Relaxed structures: Cs2TiCl6

Hydrostatic pressure was applied to Cs2TiCl6. The atoms and the lattice relaxed at each pressure.

Cs2TiCl6 (Fm-3m), at 2 GPa, relaxed in r2SCAN (VASP):
{"group": "Fm-3m", "cell": {"a": 9.947}, "sites": [["Cl", "24e", 0, 0, 0.2359], ["Cs", "8c", 0.25, 0.25, 0.25], ["Ti", "4a", 0, 0, 0]]}

Cs2TiCl6 (Fm-3m), at 2 GPa, relaxed in PBE (Quantum ESPRESSO):
{"group": "Fm-3m", "cell": {"a": 10.082}, "sites": [["Cl", "24e", 0, 0, 0.2336], ["Cs", "8c", 0.25, 0.25, 0.25], ["Ti", "4a", 0, 0, 0]]}

Cs2TiCl6 (Fm-3m), at 4 GPa, relaxed in r2SCAN (VASP):
{"group": "Fm-3m", "cell": {"a": 9.729}, "sites": [["Cl", "24e", 0, 0, 0.2402], ["Cs", "8c", 0.25, 0.25, 0.25], ["Ti", "4a", 0, 0, 0]]}

Cs2TiCl6 (Fm-3m), at 4 GPa, relaxed in PBE (Quantum ESPRESSO):
{"group": "Fm-3m", "cell": {"a": 9.813}, "sites": [["Cl", "24e", 0, 0, 0.239], ["Cs", "8c", 0.25, 0.25, 0.25], ["Ti", "4a", 0, 0, 0]]}

Cs2TiCl6 (Fm-3m), at 6 GPa, relaxed in r2SCAN (VASP):
{"group": "Fm-3m", "cell": {"a": 9.572}, "sites": [["Cl", "24e", 0, 0, 0.2433], ["Cs", "8c", 0.25, 0.25, 0.25], ["Ti", "4a", 0, 0, 0]]}

Cs2TiCl6 (Fm-3m), at 6 GPa, relaxed in PBE (Quantum ESPRESSO):
{"group": "Fm-3m", "cell": {"a": 9.627}, "sites": [["Cl", "24e", 0, 0, 0.2426], ["Cs", "8c", 0.25, 0.25, 0.25], ["Ti", "4a", 0, 0, 0]]}
